Computed properties of Zr2PtS2Se4 (P3m1)

This crystal was derived from Sn2PtS2Se4 (P3m1; itself made from SnSe2 by substitution) by replacing Sn by Zr.

Structure relaxed by rev-vdW-DF2 in the program VASP. Also run on that structure: r2SCAN+rVV10 (VASP).

Computing times, on virtual CPUs of a shared server
Method | k-points | One run
rev-vdW-DF2 (VASP) | 11×11×2 | 2.9 min on 2 CPUs
r2SCAN+rVV10 (VASP) | 11×11×2 | 15 min on 2 CPUs
One run is the wall time to compute the 9-atom cell from scratch, at fixed geometry with those k-points, plus any analysis of its bands, orbitals and charges, which differs between methods.

Spin-orbit coupling is left out of the properties listed below, though the crystal holds Pt. The formation energy's elemental references include the S8 molecule.

The crystal is trigonal (P3m1). Its primitive cell in extended XYZ format, in Å:
9
Lattice="3.7033 0 0 -1.8516 3.2071 0 0 0 17.275" pbc="T T T"
S 0 2.138 7.434
S 0 2.138 12.758
Se 1.852 1.069 4.366
Se 0 2.138 1.43
Se 1.852 1.069 10.264
Se 1.852 1.069 15.456
Zr 0 0 17.079
Zr 0 0 6.011
Pt 0 0 11.577

Pt has 3 S at 2.44 and 3 Se at 2.51 Å.

Property | rev-vdW-DF2 | r2SCAN+rVV10
Band gap (eV) | 0.05 | 0.21
Formation energy (eV/atom) | −1.101 | n/a
Volume per atom (Å³) | 22.80 | n/a